Relaxed structures: TiSi2O6

Biaxial strain was applied to TiSi2O6 in the (100) plane. Positive strain is tensile. Indices refer to the conventional cell of the ordered crystal (C222). The atoms and the rest of the lattice relaxed, so that the only stress is the imposed one.

TiSi2O6 (C222), -2.4% biaxial strain in the (100) plane, relaxed in LDA (VASP):
{"group": "C222", "cell": {"a": 5.251, "b": 9.144, "c": 5.659}, "sites": [["O", "4g", 0, 0.2192, 0], ["O", "8l", 0.2031, 0.3915, 0.3196], ["Si", "4k", 0.25, 0.25, 0.1559], ["Ti", "2c", 0, 0.5, 0.5]]}

TiSi2O6 (C222), -1.2% biaxial strain in the (100) plane, relaxed in LDA (VASP):
{"group": "C222", "cell": {"a": 5.187, "b": 9.256, "c": 5.729}, "sites": [["O", "4g", 0, 0.2184, 0], ["O", "8l", 0.2006, 0.3898, 0.3204], ["Si", "4k", 0.25, 0.25, 0.1578], ["Ti", "2c", 0, 0.5, 0.5]]}

TiSi2O6 (C222), +1.2% biaxial strain in the (100) plane, relaxed in LDA (VASP):
{"group": "C222", "cell": {"a": 5.059, "b": 9.481, "c": 5.868}, "sites": [["O", "4g", 0, 0.2165, 0], ["O", "8l", 0.195, 0.3866, 0.3214], ["Si", "4k", 0.25, 0.25, 0.1612], ["Ti", "2c", 0, 0.5, 0.5]]}

TiSi2O6 (C222), +2.4% biaxial strain in the (100) plane, relaxed in LDA (VASP):
{"group": "C222", "cell": {"a": 4.995, "b": 9.593, "c": 5.938}, "sites": [["O", "4g", 0, 0.2155, 0], ["O", "8l", 0.1921, 0.3852, 0.3218], ["Si", "4k", 0.25, 0.25, 0.1627], ["Ti", "2c", 0, 0.5, 0.5]]}

TiSi2O6 (C222), +2.4% biaxial strain in the (100) plane, other dimensions held, relaxed in LDA (VASP):
{"group": "C222", "cell": {"a": 5.123, "b": 9.593, "c": 5.938}, "sites": [["O", "4g", 0, 0.2183, 0], ["O", "8l", 0.1888, 0.3851, 0.3205], ["Si", "4k", 0.25, 0.25, 0.1603], ["Ti", "2c", 0, 0.5, 0.5]]}
